Relaxed structures: Nb2W2S5Te3

In Nb2W2S5Te3, one Nb atom in 6 (site 2 of 2) was replaced by V, Ta or Bi. All runs used one cell of 36 atoms, in which the atoms and the lattice relaxed.

Nb2W2S5Te3 (P3m1), relaxed in r2SCAN+D3(BJ):
{"group": "P3m1", "cell": {"a": 3.37, "c": 26.012}, "sites": [["Nb", "1b", "1/3", "2/3", 0.6378], ["Nb", "1c", "2/3", "1/3", 0.3825], ["S", "1b", "1/3", "2/3", 0.4392], ["S", "1b", "1/3", "2/3", 0.8096], ["S", "1c", "2/3", "1/3", 0.0642], ["S", "1c", "2/3", "1/3", 0.1793], ["S", "1c", "2/3", "1/3", 0.6943], ["Te", "1b", "1/3", "2/3", 0.3063], ["Te", "1b", "1/3", "2/3", 0.9382], ["Te", "1c", "2/3", "1/3", 0.5612], ["W", "1b", "1/3", "2/3", 0.1217], ["W", "1c", "2/3", "1/3", 0.8657]]}

Nb2W2S5Te3 (P3m1), relaxed in rVV10:
{"group": "P3m1", "cell": {"a": 3.421, "c": 26.213}, "sites": [["Nb", "1b", "1/3", "2/3", 0.6179], ["Nb", "1c", "2/3", "1/3", 0.3616], ["S", "1b", "1/3", "2/3", 0.3049], ["S", "1b", "1/3", "2/3", 0.8204], ["S", "1b", "1/3", "2/3", 0.9362], ["S", "1c", "2/3", "1/3", 0.1906], ["S", "1c", "2/3", "1/3", 0.561], ["Te", "1b", "1/3", "2/3", 0.4391], ["Te", "1c", "2/3", "1/3", 0.0608], ["Te", "1c", "2/3", "1/3", 0.6949], ["W", "1b", "1/3", "2/3", 0.1342], ["W", "1c", "2/3", "1/3", 0.8784]]}

Nb2W2S5Te3 (P3m1), relaxed in HSE06+D3(BJ):
{"group": "P3m1", "cell": {"a": 3.304, "c": 24.949}, "sites": [["Nb", "1b", "1/3", "2/3", 0.382], ["Nb", "1c", "2/3", "1/3", 0.6369], ["S", "1b", "1/3", "2/3", 0.0621], ["S", "1b", "1/3", "2/3", 0.1825], ["S", "1b", "1/3", "2/3", 0.6962], ["S", "1c", "2/3", "1/3", 0.4415], ["S", "1c", "2/3", "1/3", 0.8075], ["Te", "1b", "1/3", "2/3", 0.5574], ["Te", "1c", "2/3", "1/3", 0.3032], ["Te", "1c", "2/3", "1/3", 0.942], ["W", "1b", "1/3", "2/3", 0.8663], ["W", "1c", "2/3", "1/3", 0.1222]]}

V substituting for Nb (site 2 of 2) in Nb2W2S5Te3 (P3m1), 1 in 6, spin-polarized, relaxed in r2SCAN+D3(BJ):
{"group": "P31m", "cell": {"a": 5.82, "c": 26.052}, "sites": [["Nb", "2b", "1/3", "2/3", 0.6178], ["Nb", "3c", 0, 0.6665, 0.3618], ["S", "1a", 0, 0, 0.305], ["S", "1a", 0, 0, 0.8206], ["S", "1a", 0, 0, 0.9356], ["S", "2b", "1/3", "2/3", 0.305], ["S", "2b", "1/3", "2/3", 0.8205], ["S", "2b", "1/3", "2/3", 0.9356], ["S", "3c", 0, 0.6667, 0.1903], ["S", "3c", 0, 0.6761, 0.5629], ["Te", "1a", 0, 0, 0.4388], ["Te", "2b", "1/3", "2/3", 0.4389], ["Te", "3c", 0, 0.6667, 0.0616], ["Te", "3c", 0, 0.6731, 0.6933], ["V", "1a", 0, 0, 0.6179], ["W", "1a", 0, 0, 0.1342], ["W", "2b", "1/3", "2/3", 0.1342], ["W", "3c", 0, 0.6666, 0.8781]]}

V substituting for Nb (site 2 of 2) in Nb2W2S5Te3 (P3m1), 1 in 6, spin-polarized, relaxed in rVV10:
{"group": "P31m", "cell": {"a": 5.906, "c": 26.209}, "sites": [["Nb", "2b", "1/3", "2/3", 0.3823], ["Nb", "3c", 0, 0.3337, 0.6383], ["S", "1a", 0, 0, 0.0641], ["S", "1a", 0, 0, 0.1801], ["S", "1a", 0, 0, 0.6949], ["S", "2b", "1/3", "2/3", 0.0641], ["S", "2b", "1/3", "2/3", 0.1802], ["S", "2b", "1/3", "2/3", 0.695], ["S", "3c", 0, 0.3214, 0.4371], ["S", "3c", 0, 0.3333, 0.8093], ["Te", "1a", 0, 0, 0.5603], ["Te", "2b", "1/3", "2/3", 0.5601], ["Te", "3c", 0, 0.3262, 0.3061], ["Te", "3c", 0, 0.3333, 0.9394], ["V", "1a", 0, 0, 0.3825], ["W", "1a", 0, 0, 0.8658], ["W", "2b", "1/3", "2/3", 0.8658], ["W", "3c", 0, 0.3334, 0.1221]]}

V substituting for Nb (site 2 of 2) in Nb2W2S5Te3 (P3m1), 1 in 6, spin-polarized, relaxed in HSE06+D3(BJ) (doubtful):
{"group": "P31m", "cell": {"a": 5.699, "c": 25.052}, "sites": [["Nb", "2b", "1/3", "2/3", 0.6188], ["Nb", "3c", 0, 0.3334, 0.362], ["S", "1a", 0, 0, 0.3025], ["S", "1a", 0, 0, 0.8182], ["S", "1a", 0, 0, 0.9381], ["S", "2b", "1/3", "2/3", 0.3025], ["S", "2b", "1/3", "2/3", 0.818], ["S", "2b", "1/3", "2/3", 0.9381], ["S", "3c", 0, 0.3252, 0.561], ["S", "3c", 0, 0.3333, 0.1917], ["Te", "1a", 0, 0, 0.4423], ["Te", "2b", "1/3", "2/3", 0.4426], ["Te", "3c", 0, 0.327, 0.697], ["Te", "3c", 0, 0.3333, 0.0574], ["V", "1a", 0, 0, 0.6184], ["W", "1a", 0, 0, 0.1331], ["W", "2b", "1/3", "2/3", 0.1331], ["W", "3c", 0, 0.3335, 0.8781]]}

Ta substituting for Nb (site 2 of 2) in Nb2W2S5Te3 (P3m1), 1 in 6, relaxed in r2SCAN+D3(BJ):
{"group": "P31m", "cell": {"a": 5.837, "c": 26.023}, "sites": [["Nb", "2b", "1/3", "2/3", 0.3812], ["Nb", "3c", 0, 0.3333, 0.6381], ["S", "1a", 0, 0, 0.0643], ["S", "1a", 0, 0, 0.1792], ["S", "1a", 0, 0, 0.6946], ["S", "2b", "1/3", "2/3", 0.0644], ["S", "2b", "1/3", "2/3", 0.1793], ["S", "2b", "1/3", "2/3", 0.6946], ["S", "3c", 0, 0.3325, 0.4388], ["S", "3c", 0, 0.3333, 0.8096], ["Ta", "1a", 0, 0, 0.384], ["Te", "1a", 0, 0, 0.5615], ["Te", "2b", "1/3", "2/3", 0.5615], ["Te", "3c", 0, 0.3317, 0.306], ["Te", "3c", 0, 0.3333, 0.9382], ["W", "1a", 0, 0, 0.8656], ["W", "2b", "1/3", "2/3", 0.8656], ["W", "3c", 0, 0.3333, 0.1218]]}

Ta substituting for Nb (site 2 of 2) in Nb2W2S5Te3 (P3m1), 1 in 6, relaxed in rVV10:
{"group": "P31m", "cell": {"a": 5.925, "c": 26.22}, "sites": [["Nb", "2b", "1/3", "2/3", 0.381], ["Nb", "3c", 0, 0.3334, 0.6386], ["S", "1a", 0, 0, 0.0637], ["S", "1a", 0, 0, 0.1795], ["S", "1a", 0, 0, 0.6953], ["S", "2b", "1/3", "2/3", 0.0637], ["S", "2b", "1/3", "2/3", 0.1796], ["S", "2b", "1/3", "2/3", 0.6953], ["S", "3c", 0, 0.3324, 0.4388], ["S", "3c", 0, 0.3333, 0.8094], ["Ta", "1a", 0, 0, 0.3837], ["Te", "1a", 0, 0, 0.5611], ["Te", "2b", "1/3", "2/3", 0.5611], ["Te", "3c", 0, 0.3319, 0.3049], ["Te", "3c", 0, 0.3333, 0.9393], ["W", "1a", 0, 0, 0.8658], ["W", "2b", "1/3", "2/3", 0.8658], ["W", "3c", 0, 0.3333, 0.1216]]}

Ta substituting for Nb (site 2 of 2) in Nb2W2S5Te3 (P3m1), 1 in 6, relaxed in HSE06+D3(BJ):
{"group": "P31m", "cell": {"a": 5.722, "c": 24.96}, "sites": [["Nb", "2b", "1/3", "2/3", 0.3805], ["Nb", "3c", 0, 0.3338, 0.637], ["S", "1a", 0, 0, 0.062], ["S", "1a", 0, 0, 0.1822], ["S", "1a", 0, 0, 0.6963], ["S", "2b", "1/3", "2/3", 0.0621], ["S", "2b", "1/3", "2/3", 0.1824], ["S", "2b", "1/3", "2/3", 0.6964], ["S", "3c", 0, 0.3333, 0.8076], ["S", "3c", 0, 0.3348, 0.4416], ["Ta", "1a", 0, 0, 0.3849], ["Te", "1a", 0, 0, 0.5579], ["Te", "2b", "1/3", "2/3", 0.5576], ["Te", "3c", 0, 0.3311, 0.3028], ["Te", "3c", 0, 0.3333, 0.9421], ["W", "1a", 0, 0, 0.8663], ["W", "2b", "1/3", "2/3", 0.8663], ["W", "3c", 0, 0.3334, 0.1221]]}

Bi substituting for Nb (site 2 of 2) in Nb2W2S5Te3 (P3m1), 1 in 6, relaxed in r2SCAN+D3(BJ):
{"group": "P31m", "cell": {"a": 5.851, "c": 26.336}, "sites": [["Bi", "1a", 0, 0, 0.6078], ["Nb", "2b", "1/3", "2/3", 0.6174], ["Nb", "3c", 0, 0.6672, 0.3595], ["S", "1a", 0, 0, 0.3037], ["S", "1a", 0, 0, 0.8252], ["S", "1a", 0, 0, 0.9386], ["S", "2b", "1/3", "2/3", 0.3037], ["S", "2b", "1/3", "2/3", 0.8254], ["S", "2b", "1/3", "2/3", 0.9387], ["S", "3c", 0, 0.6105, 0.5549], ["S", "3c", 0, 0.6666, 0.1901], ["Te", "1a", 0, 0, 0.4355], ["Te", "2b", "1/3", "2/3", 0.4347], ["Te", "3c", 0, 0.6468, 0.6986], ["Te", "3c", 0, 0.6667, 0.0633], ["W", "1a", 0, 0, 0.1348], ["W", "2b", "1/3", "2/3", 0.1348], ["W", "3c", 0, 0.6667, 0.882]]}

Bi substituting for Nb (site 2 of 2) in Nb2W2S5Te3 (P3m1), 1 in 6, relaxed in rVV10:
{"group": "P31m", "cell": {"a": 5.947, "c": 26.483}, "sites": [["Bi", "1a", 0, 0, 0.6075], ["Nb", "2b", "1/3", "2/3", 0.6179], ["Nb", "3c", 0, 0.3328, 0.3592], ["S", "1a", 0, 0, 0.3033], ["S", "1a", 0, 0, 0.8246], ["S", "1a", 0, 0, 0.939], ["S", "2b", "1/3", "2/3", 0.3033], ["S", "2b", "1/3", "2/3", 0.8248], ["S", "2b", "1/3", "2/3", 0.939], ["S", "3c", 0, 0.3334, 0.1903], ["S", "3c", 0, 0.3932, 0.5549], ["Te", "1a", 0, 0, 0.4362], ["Te", "2b", "1/3", "2/3", 0.4353], ["Te", "3c", 0, 0.3333, 0.0622], ["Te", "3c", 0, 0.3507, 0.6998], ["W", "1a", 0, 0, 0.1347], ["W", "2b", "1/3", "2/3", 0.1347], ["W", "3c", 0, 0.3334, 0.8819]]}

Bi substituting for Nb (site 2 of 2) in Nb2W2S5Te3 (P3m1), 1 in 6, relaxed in HSE06+D3(BJ):
{"group": "P31m", "cell": {"a": 5.715, "c": 25.354}, "sites": [["Bi", "1a", 0, 0, 0.3947], ["Nb", "2b", "1/3", "2/3", 0.3827], ["Nb", "3c", 0, 0.3278, 0.6397], ["S", "1a", 0, 0, 0.0586], ["S", "1a", 0, 0, 0.1771], ["S", "1a", 0, 0, 0.699], ["S", "2b", "1/3", "2/3", 0.0585], ["S", "2b", "1/3", "2/3", 0.1769], ["S", "2b", "1/3", "2/3", 0.6978], ["S", "3c", 0, 0.3335, 0.8079], ["S", "3c", 0, 0.3895, 0.4487], ["Te", "1a", 0, 0, 0.5587], ["Te", "2b", "1/3", "2/3", 0.5625], ["Te", "3c", 0, 0.3333, 0.9404], ["Te", "3c", 0, 0.3488, 0.298], ["W", "1a", 0, 0, 0.8658], ["W", "2b", "1/3", "2/3", 0.8658], ["W", "3c", 0, 0.3334, 0.1177]]}
